Relaxed structures: V2W5Mo5

One point defect at a time was put into V2W5Mo5: V vacancy; Mo vacancy (site 3 of 3). The perfect cell has 36 atoms. Its lattice was held, and the atoms relaxed.

V2W5Mo5 (C2/m), relaxed in r2SCAN:
{"group": "C2/m", "cell": {"a": 13.275, "b": 4.425, "c": 7.669, "beta": 125.27}, "sites": [["Mo", "2d", 0, 0.5, 0.5], ["Mo", "4i", 0.0861, 0.5, 0.9171], ["Mo", "4i", 0.1669, 0.5, 0.3317], ["V", "4i", 0.1678, 0, 0.8365], ["W", "2a", 0, 0, 0], ["W", "4i", 0.083, 0, 0.4185], ["W", "4i", 0.2494, 0.5, 0.7513]]}

V2W5Mo5 (C2/m), relaxed in PBEsol:
{"group": "C2/m", "cell": {"a": 13.201, "b": 4.398, "c": 7.624, "beta": 125.24}, "sites": [["Mo", "2d", 0, 0.5, 0.5], ["Mo", "4i", 0.0862, 0.5, 0.2553], ["Mo", "4i", 0.1669, 0.5, 0.0019], ["V", "4i", 0.1677, 0, 0.4991], ["W", "2a", 0, 0, 0], ["W", "4i", 0.0828, 0, 0.747], ["W", "4i", 0.2493, 0.5, 0.747]]}

A neutral V vacancy in V2W5Mo5 (C2/m), 36-atom cell, relaxed in r2SCAN:
35
Lattice="-4.4255 0 6.2632 6.6375 -6.6371 -0.0027 6.6375 6.6371 -0.0027" pbc="T T T"
Mo 5.125 -4.421 0.516
Mo 5.125 -0.004 0.516
Mo 5.102 4.425 0.508
V 3.699 -2.212 1.024
V 10.324 0 1.02
V 3.687 2.212 1.023
W 8.869 -2.212 1.529
W 2.218 0.003 1.555
W 8.855 2.21 1.552
Mo 7.387 -0.006 2.076
Mo 0.749 2.219 2.079
Mo 7.382 4.425 2.072
W 5.885 -2.212 2.642
W -0.745 0.002 2.622
W 5.892 2.21 2.619
Mo 4.425 -4.42 3.132
Mo 4.425 -0.005 3.132
Mo 4.414 4.425 3.123
W 2.975 -2.212 3.641
W 9.6 -0.003 3.636
W 2.963 2.215 3.639
Mo 1.47 -4.419 4.184
Mo 8.084 -2.212 4.188
Mo 1.47 -0.006 4.184
W -0.017 -2.212 4.704
W 6.618 -0.01 4.703
W -0.02 2.222 4.706
V -1.474 0.004 5.239
V 5.164 2.208 5.236
Mo 3.737 -4.411 5.744
Mo 3.737 -0.014 5.744
Mo 3.727 4.425 5.74
W 2.229 -2.212 6.257
W 8.842 0 6.256
W 2.204 2.212 6.258

A neutral V vacancy in V2W5Mo5 (C2/m), 36-atom cell, relaxed in PBEsol:
35
Lattice="-4.4029 0 6.2244 6.6045 -6.5964 -0.0022 6.6045 6.5964 -0.0022" pbc="T T T"
Mo 5.097 -4.394 0.515
Mo 5.097 -0.003 0.515
Mo 5.08 4.398 0.507
V 3.678 -2.199 1.021
V 10.273 -0.001 1.014
V 3.669 2.2 1.016
W 8.83 -2.199 1.515
W 2.211 0.002 1.544
W 8.815 2.197 1.542
Mo 7.349 -0.006 2.064
Mo 0.745 2.205 2.066
Mo 7.345 4.398 2.06
W 5.853 -2.199 2.625
W -0.744 0.003 2.605
W 5.86 2.196 2.603
Mo 4.402 -4.392 3.115
Mo 4.402 -0.005 3.115
Mo 4.394 4.398 3.102
W 2.962 -2.199 3.621
W 9.556 -0.003 3.613
W 2.952 2.202 3.615
Mo 1.463 -4.393 4.159
Mo 8.049 -2.199 4.16
Mo 1.463 -0.005 4.159
W -0.019 -2.199 4.679
W 6.582 -0.01 4.678
W -0.022 2.209 4.68
V -1.466 0.004 5.206
V 5.139 2.195 5.203
Mo 3.719 -4.386 5.708
Mo 3.719 -0.011 5.708
Mo 3.711 4.398 5.704
W 2.215 -2.199 6.221
W 8.799 0 6.218
W 2.195 2.198 6.22

A neutral Mo vacancy (site 3 of 3) in V2W5Mo5 (C2/m), 36-atom cell, relaxed in r2SCAN:
35
Lattice="-4.4255 0 6.2632 6.6375 -6.6371 -0.0027 6.6375 6.6371 -0.0027" pbc="T T T"
W 6.626 -2.191 0.002
W 13.27 0 -0.003
W 6.626 2.191 0.002
Mo 5.127 -4.416 0.517
Mo 5.127 4.416 0.517
V 3.702 -2.19 1.011
V 10.331 0 1.018
V 3.702 2.19 1.011
W 8.852 -2.206 1.551
W 2.235 0 1.568
W 8.852 2.206 1.551
Mo 0.748 -2.213 2.078
Mo 7.366 0 2.059
Mo 0.748 2.213 2.078
W 5.889 -2.201 2.613
W -0.742 0 2.631
W 5.889 2.201 2.613
Mo 4.417 -4.424 3.126
Mo 4.431 0 3.088
Mo 4.417 4.424 3.126
W 2.968 -2.207 3.639
W 9.589 0 3.632
W 2.968 2.207 3.639
Mo 1.468 -4.423 4.188
Mo 1.462 0 4.226
Mo 1.468 4.423 4.188
W -0.003 -2.205 4.702
W 6.608 0 4.696
W -0.003 2.205 4.702
V 5.163 -2.215 5.238
V 5.163 2.215 5.238
V -1.454 0 5.257
Mo 3.731 -4.431 5.744
Mo 3.697 0 5.741
Mo 3.731 4.431 5.744

A neutral Mo vacancy (site 3 of 3) in V2W5Mo5 (C2/m), 36-atom cell, relaxed in PBEsol:
35
Lattice="-4.4029 0 6.2244 6.6045 -6.5964 -0.0022 6.6045 6.5964 -0.0022" pbc="T T T"
W 6.595 -2.177 0.002
W 13.203 0 0
W 6.595 2.177 0.002
Mo 5.1 -4.389 0.515
Mo 5.1 4.389 0.515
V 3.679 -2.183 1.008
V 10.281 0 1.013
V 3.679 2.183 1.008
W 8.813 -2.194 1.54
W 8.813 2.194 1.54
W 2.225 0 1.557
Mo 7.333 0 2.046
Mo 0.741 -2.199 2.068
Mo 0.741 2.199 2.068
W 5.857 -2.186 2.595
W -0.743 0 2.617
W 5.857 2.186 2.595
Mo 4.396 -4.395 3.109
Mo 4.412 0 3.067
Mo 4.396 4.395 3.109
W 2.955 -2.192 3.618
W 9.546 0 3.613
W 2.955 2.192 3.618
Mo 1.461 -4.395 4.161
Mo 1.455 0 4.199
Mo 1.461 4.395 4.161
W -0.007 -2.19 4.678
W 6.576 0 4.668
W -0.007 2.19 4.678
V 5.141 -2.2 5.202
V -1.451 0 5.221
V 5.141 2.2 5.202
Mo 3.711 -4.402 5.709
Mo 3.687 0 5.703
Mo 3.711 4.402 5.709
